HfZr2SiO8 (R-3m)

This crystal was modelled from HfZr2TiO8 (R-3m; itself made from ZrO2 by substitution) by replacing Ti by Si.

VASP relaxed the cell in PBEsol, with PBE PAW potentials (O, Si, Zr_sv, Hf_pv), a 520 eV cutoff, Gaussian smearing of 0.1 eV. That geometry also served for r2SCAN (VASP). A copy was also relaxed with the machine-learned potential MACE-MPA-0.

Computing times, on virtual CPUs of a shared server
Method | k-points | One run
PBEsol (VASP) | 10×10×10 | 4.8 min on 2 CPUs
r2SCAN (VASP) | 10×10×10 | 5.3 min on 4 CPUs
MACE-MPA-0 | n/a | under 1 s on 1 CPU
One run is the wall time to compute the 12-atom cell from scratch, at fixed geometry with those k-points, plus any analysis of its bands, orbitals and charges, which differs between methods.

A machine-learned potential finds that this structure, once disturbed, distorts and gains at least 294 meV per atom.

Trigonal, R-3m (No. 166, hexagonal axes), with a = 3.556 Å, c = 33.046 Å
O 6c (0, 0, 0.3192), 6c (0, 0, 0.0534), 6c (0, 0, 0.4333), 6c (0, 0, 0.1883)
Si 3a (0, 0, 0)
Zr 6c (0, 0, 0.2560)
Hf 3b (0, 0, 1/2)

Hf has 8 O at 2.17 to 2.21 Å; Zr has 8 O at 2.09 to 2.24 Å; Si has 8 O at 1.76 to 2.11 Å.

At 0 K, MACE-MPA-0 finds it unstable, with imaginary vibration at the zone centre (down to 298i cm⁻¹).

Property | PBEsol | MACE-MPA-0 | r2SCAN
Band gap (eV) | 2.34 | n/a | 2.80
Formation energy (eV/atom) | −3.078 | −3.084 | n/a
Volume per atom (Å³) | 10.05 | 10.42 | n/a
Bulk modulus (GPa) | n/a | 233 | n/a
Harmonic-mean electron mass (m_e) | 1.285 | n/a | 1.367

In PBEsol the gap is direct; the valence edge is mainly O p; the conduction edge is mainly Zr d.